Relaxed structures: GaAlAs2

In GaAlAs2, one Ga atom in 7 was replaced by Si, Zn or In. All runs used one cell of 28 atoms, in which the atoms and the lattice relaxed.

Si substituting for Ga in GaAlAs2 (R3m), 1 in 7, relaxed in PBE (VASP):
{"group": "R3", "cell": {"a": 10.746, "c": 19.902}, "sites": [["Al", "3a", 0, 0, 0.5007], ["Al", "9b", 0.0487, 0.8094, 0.1658], ["Al", "9b", 0.1446, 0.4312, 0.4998], ["As", "3a", 0, 0, 0.1218], ["As", "3a", 0, 0, 0.6249], ["As", "9b", 0.0473, 0.8088, 0.792], ["As", "9b", 0.0502, 0.8127, 0.2904], ["As", "9b", 0.1417, 0.4291, 0.1266], ["As", "9b", 0.1469, 0.434, 0.6255], ["Ga", "9b", 0.0457, 0.8074, 0.6666], ["Ga", "9b", 0.1457, 0.4284, 0.001], ["Si", "3a", 0, 0, 0.999]]}

Zn substituting for Ga in GaAlAs2 (R3m), 1 in 7, relaxed in PBE (VASP):
{"group": "R3", "cell": {"a": 10.708, "c": 19.962}, "sites": [["Al", "3a", 0, 0, 0.5006], ["Al", "9b", 0.0483, 0.2395, 0.1662], ["Al", "9b", 0.1443, 0.7134, 0.4999], ["As", "3a", 0, 0, 0.3758], ["As", "3a", 0, 0, 0.8749], ["As", "9b", 0.0472, 0.236, 0.0425], ["As", "9b", 0.0487, 0.2387, 0.5421], ["As", "9b", 0.1413, 0.7136, 0.3754], ["As", "9b", 0.1433, 0.7148, 0.8746], ["Ga", "9b", 0.0469, 0.2396, 0.6668], ["Ga", "9b", 0.1442, 0.717, 0.9994], ["Zn", "3a", 0, 0, 0.9981]]}

In substituting for Ga in GaAlAs2 (R3m), 1 in 7, relaxed in PBE (VASP):
{"group": "R3", "cell": {"a": 10.796, "c": 19.979}, "sites": [["Al", "3a", 0, 0, 0.5007], ["Al", "9b", 0.0486, 0.2406, 0.1679], ["Al", "9b", 0.1411, 0.7145, 0.4992], ["As", "3a", 0, 0, 0.3756], ["As", "3a", 0, 0, 0.8675], ["As", "9b", 0.0487, 0.2379, 0.5423], ["As", "9b", 0.051, 0.2512, 0.0441], ["As", "9b", 0.1402, 0.712, 0.3749], ["As", "9b", 0.1436, 0.7147, 0.8741], ["Ga", "9b", 0.0447, 0.235, 0.6672], ["Ga", "9b", 0.1436, 0.712, 0.9992], ["In", "3a", 0, 0, 0.9998]]}
